Relaxed structures: SnSi5

One point defect at a time was put into SnSi5: Si vacancy (site 1 of 5); Si vacancy (site 4 of 5); Si vacancy (site 5 of 5). The perfect cell has 24 atoms. Its lattice was held, and the atoms relaxed.

SnSi5 (P3m1), relaxed in r2SCAN+rVV10 (VASP):
{"group": "P3m1", "cell": {"a": 3.968, "c": 9.761}, "sites": [["Si", "1a", 0, 0, 0.1746], ["Si", "1a", 0, 0, 0.9354], ["Si", "1b", "1/3", "2/3", 0.2501], ["Si", "1b", "1/3", "2/3", 0.4915], ["Si", "1c", "2/3", "1/3", 0.5665], ["Sn", "1c", "2/3", "1/3", 0.8319]]}

A neutral Si vacancy (site 1 of 5) in SnSi5 (P3m1), 24-atom cell, relaxed in PBEsol (VASP):
{"group": "P3m1", "cell": {"a": 7.938, "c": 9.76}, "sites": [["Si", "1a", 0, 0, 0.4012], ["Si", "1b", "1/3", "2/3", 0.5739], ["Si", "1c", "2/3", "1/3", 0.1727], ["Si", "1c", "2/3", "1/3", 0.9248], ["Si", "3d", 0.0014, 0.5007, 0.2526], ["Si", "3d", 0.1578, 0.3156, 0.2], ["Si", "3d", 0.1602, 0.3205, 0.9569], ["Si", "3d", 0.3153, 0.1576, 0.5483], ["Si", "3d", 0.5011, 0.0022, 0.4954], ["Sn", "1b", "1/3", "2/3", 0.8524], ["Sn", "3d", 0.3232, 0.1616, 0.8218]]}

A neutral Si vacancy (site 1 of 5) in SnSi5 (P3m1), 24-atom cell, relaxed in r2SCAN+rVV10 (VASP):
{"group": "P3m1", "cell": {"a": 7.935, "c": 9.761}, "sites": [["Si", "1a", 0, 0, 0.4472], ["Si", "1b", "1/3", "2/3", 0.5683], ["Si", "1c", "2/3", "1/3", 0.1709], ["Si", "1c", "2/3", "1/3", 0.9274], ["Si", "3d", 0.1639, 0.3278, 0.9481], ["Si", "3d", 0.1671, 0.3342, 0.1872], ["Si", "3d", 0.3228, 0.1614, 0.5568], ["Si", "3d", 0.5006, 0.0012, 0.2523], ["Si", "3d", 0.501, 0.0019, 0.4937], ["Sn", "1b", "1/3", "2/3", 0.8403], ["Sn", "3d", 0.3272, 0.1636, 0.8272]]}

A neutral Si vacancy (site 4 of 5) in SnSi5 (P3m1), 24-atom cell, relaxed in PBEsol (VASP):
{"group": "P3m1", "cell": {"a": 7.938, "c": 9.76}, "sites": [["Si", "1a", 0, 0, 0.3902], ["Si", "1b", "1/3", "2/3", 0.5634], ["Si", "1c", "2/3", "1/3", 0.1622], ["Si", "1c", "2/3", "1/3", 0.9143], ["Si", "3d", 0.0014, 0.5007, 0.2421], ["Si", "3d", 0.1577, 0.3154, 0.1896], ["Si", "3d", 0.1602, 0.3205, 0.9464], ["Si", "3d", 0.3152, 0.1576, 0.5378], ["Si", "3d", 0.5012, 0.0023, 0.4849], ["Sn", "1b", "1/3", "2/3", 0.8418], ["Sn", "3d", 0.3232, 0.1616, 0.8113]]}

A neutral Si vacancy (site 4 of 5) in SnSi5 (P3m1), 24-atom cell, relaxed in r2SCAN+rVV10 (VASP):
{"group": "P3m1", "cell": {"a": 7.935, "c": 9.761}, "sites": [["Si", "1a", 0, 0, 0.1605], ["Si", "1a", 0, 0, 0.9169], ["Si", "1b", "1/3", "2/3", 0.4363], ["Si", "1c", "2/3", "1/3", 0.5579], ["Si", "3d", 0.0056, 0.5028, 0.9377], ["Si", "3d", 0.172, 0.3439, 0.5462], ["Si", "3d", 0.3314, 0.1657, 0.4833], ["Si", "3d", 0.3322, 0.1661, 0.2418], ["Si", "3d", 0.5003, 0.0006, 0.1768], ["Sn", "1c", "2/3", "1/3", 0.8301], ["Sn", "3d", 0.1698, 0.3395, 0.8165]]}

A neutral Si vacancy (site 5 of 5) in SnSi5 (P3m1), 24-atom cell, spin-polarized, relaxed in PBEsol (VASP):
{"group": "P3m1", "cell": {"a": 7.938, "c": 9.76}, "sites": [["Si", "1a", 0, 0, 0.1612], ["Si", "1b", "1/3", "2/3", 0.2536], ["Si", "1b", "1/3", "2/3", 0.5014], ["Si", "1c", "2/3", "1/3", 0.5634], ["Si", "3d", 0.0004, 0.5002, 0.1717], ["Si", "3d", 0.0135, 0.5068, 0.9294], ["Si", "3d", 0.1651, 0.3302, 0.5714], ["Si", "3d", 0.3301, 0.1651, 0.4897], ["Si", "3d", 0.3301, 0.1651, 0.2437], ["Sn", "1c", "2/3", "1/3", 0.8364], ["Sn", "3d", 0.1372, 0.2744, 0.8435]]}

A neutral Si vacancy (site 5 of 5) in SnSi5 (P3m1), 24-atom cell, spin-polarized, relaxed in r2SCAN+rVV10 (VASP):
{"group": "P3m1", "cell": {"a": 7.935, "c": 9.761}, "sites": [["Si", "1a", 0, 0, 0.1748], ["Si", "1b", "1/3", "2/3", 0.2525], ["Si", "1b", "1/3", "2/3", 0.4985], ["Si", "1c", "2/3", "1/3", 0.5651], ["Si", "3d", 0.0011, 0.5006, 0.1714], ["Si", "3d", 0.0081, 0.504, 0.9301], ["Si", "3d", 0.1653, 0.3305, 0.5691], ["Si", "3d", 0.3316, 0.1658, 0.49], ["Si", "3d", 0.3332, 0.1666, 0.2452], ["Sn", "1c", "2/3", "1/3", 0.8355], ["Sn", "3d", 0.143, 0.286, 0.8402]]}
